CsLiSnBr6 (P312)

This crystal was built from CsLiSnCl6 (P312) by replacing Cl by Br.

The geometry is from HSE06 (our DFT code, 420 eV cutoff) under symmetry constraints. Values from r2SCAN (our DFT code) and the machine-learned potential MACE-MPA-0+D3(BJ) follow a separate relaxation.

Computing times, on virtual CPUs of a shared AMD EPYC server
Method | k-points | One run
HSE06 (our DFT code) | 5×5×4 | 1.9 min on 4 CPUs
r2SCAN (our DFT code) | 5×5×4 | 81 s on 1 CPU
r2SCAN+D3(BJ) (our DFT code) | 5×5×4 | 42 s on 1 CPU
DD-r2SCANH (VASP) | 3×3×2 | not given
MACE-MPA-0+D3(BJ) | n/a | under 1 s on 1 CPU
One run is the wall time to compute the 9-atom cell from scratch, at fixed geometry with those k-points, plus any analysis of its bands, orbitals and charges, which differs between methods. One run of DD-r2SCANH (VASP) leaves out the run for its permittivity.

The formation energy's elemental references include the Br2 molecule.

The crystal is trigonal (P312). Its primitive cell in extended XYZ format, in Å:
9
Lattice="7.0082 0 0 -3.5041 6.0693 0 0 0 8.2066" pbc="T T T"
Li 0 4.046 4.103
Br 2.58 0.089 5.613
Br 5.642 2.189 5.613
Br 2.291 3.791 5.613
Br 4.717 3.791 2.594
Br 4.429 0.089 2.594
Br 1.367 2.189 2.594
Sn 3.504 2.023 4.103
Cs 0 0 0

Cs has 6 Br at 3.66 Å; Li has 6 Br at 2.76 Å; Sn has 6 Br at 2.62 Å.

Property | HSE06 | r2SCAN | MACE-MPA-0+D3(BJ)
Band gap (eV) | 3.18 | 2.43 | n/a
Formation energy (eV/atom) | −1.284 | −1.403 | −1.409
Volume per atom (Å³) | 38.79 | 38.25 | 37.46
Bulk modulus (GPa) | n/a | n/a | 11
Harmonic-mean electron mass (m_e) | n/a | 0.982 | n/a
Shear modulus (GPa) | n/a | n/a | 4

In HSE06 the gap is nearly direct. The hybrid DD-r2SCANH in the program VASP disagrees on the band gap, giving 4.86 eV. PBEsol+D3(BJ) in the program GPAW disagrees on the harmonic-mean electron mass, giving 0.707 m_e. OFR2 in the program VASP has no result, as it failed a test of convergence.

At 0 K, HSE06 finds no imaginary vibration at the zone centre.